Relaxed structures: SnGeSe2

In a sheet of SnGeSe2, every Se atom was replaced by O, S or Te. Each began in the structure of SnGeSe2, and the atoms and the in-plane lattice relaxed within its symmetry.

A sheet of SnGeSe2, relaxed in RPBE (VASP):
4
Lattice="4.0963 0 0 0 4.6948 0 0 0 15.973" pbc="T T F"
Sn 0 0.669 6.671
Se 2.048 3.416 6.834
Se 0 1.207 9.364
Ge 2.048 2.935 9.364

A sheet of SnGeO2, relaxed in PBE (GPAW):
4
Lattice="3.181 0 0 0 4.8978 0 0 0 15.1498" pbc="T T F"
Sn 0 0.164 6.425
O 1.59 4.068 7.436
O 0 1.74 7.852
Ge 1.59 2.61 8.71

A sheet of SnGeO2, relaxed in RPBE (VASP):
4
Lattice="3.2338 0 0 0 5.0033 0 0 0 15.1498" pbc="T T F"
Sn 0 0.152 6.433
O 1.617 4.17 7.46
O 0 1.79 7.827
Ge 1.617 2.655 8.704

A sheet of SnGeS2, relaxed in PBE (GPAW):
4
Lattice="3.8576 0 0 0 4.4171 0 0 0 15.5692" pbc="T T F"
Sn 0 0.626 6.419
S 1.929 3.222 6.768
S 0 1.138 8.963
Ge 1.929 2.754 9.137

A sheet of SnGeS2, relaxed in RPBE (VASP) (doubtful: it relaxed to a cell whose proportions differ from the given one's by over 8%):
4
Lattice="3.8046 0 0 0 4.8796 0 0 0 15.5692" pbc="T T F"
Sn 0 0.571 6.412
S 1.902 3.651 6.801
S 0 1.36 8.92
Ge 1.902 2.968 9.155

A sheet of SnGeTe2, relaxed in RPBE (VASP):
4
Lattice="4.4194 0 0 0 4.7276 0 0 0 15.9219" pbc="T T F"
Te 2.21 3.368 6.519
Sn 0 0.761 6.653
Ge 2.21 3.014 9.276
Te 0 1.141 9.563

A sheet of SnGeS2, held on the lattice of SnGeSe2, relaxed in PBE (GPAW):
4
Lattice="4.1083 0 0 0 4.4248 0 0 0 15.973" pbc="T T F"
Sn 0 0.596 6.701
S 2.054 3.244 6.99
S 0 1.176 9.207
Ge 2.054 2.737 9.334

A sheet of SnGeS2, held on the lattice of SnGeSe2, relaxed in RPBE (VASP):
4
Lattice="4.0916 0 0 0 4.721 0 0 0 15.973" pbc="T T F"
Sn 0 0.56 6.685
S 2.046 3.525 7.021
S 0 1.317 9.172
Ge 2.046 2.871 9.356
